Crystal record: WMoS2Te2 (P-6m2)

The starting structure is that of WS2 (P6_3/mmc), with half of the S replaced by Te and half of the W replaced by Mo in one ordered arrangement.

We optimised the atoms and lattice with plane-wave PBE+D3(BJ) in VASP, keeping the symmetry. For comparison we relaxed it with the machine-learned potential PET-OMat-S+D3(BJ).

Computing times, on virtual CPUs of a shared server
Method | k-points | One run
PBE+D3(BJ) (VASP) | 9×9×2 | not given
r2SCAN (GPAW) | 9×9×2 | 1.9 min on 2 CPUs
PET-OMat-S+D3(BJ) | n/a | under 1 s on 1 CPU
One run is the wall time to compute the 6-atom cell from scratch, at fixed geometry with those k-points, plus any analysis of its bands, orbitals and charges, which differs between methods.

The formation energy's elemental references include the S8 molecule.

Property | PBE+D3(BJ) | PET-OMat-S+D3(BJ)
Formation energy (eV/atom) | −0.465 | −0.480
Volume per atom (Å³) | 20.43 | 20.53
Bulk modulus (GPa) | 58 | 60
Highest TO phonon at Γ (cm⁻¹) | 432 | 436

It has no band gap in PBE+D3(BJ).

At 0 K, PBE+D3(BJ) finds no imaginary vibration at the zone centre.

The crystal is hexagonal (P-6m2). Its primitive cell in JSON:
{"lattice_angstrom": [[1.6579, -2.8716, 0.0], [1.6579, 2.8716, 0.0], [0.0, 0.0, 12.8753]], "species": ["S", "S", "Mo", "Te", "Te", "W"], "fractional": [[0.3333, 0.6667, 0.8827], [0.3333, 0.6667, 0.1173], [0.0, 0.0, 0.0], [0.0, 0.0, 0.3517], [0.0, 0.0, 0.6483], [0.3333, 0.6667, 0.5]]}

Mo has 6 S at 2.44 Å.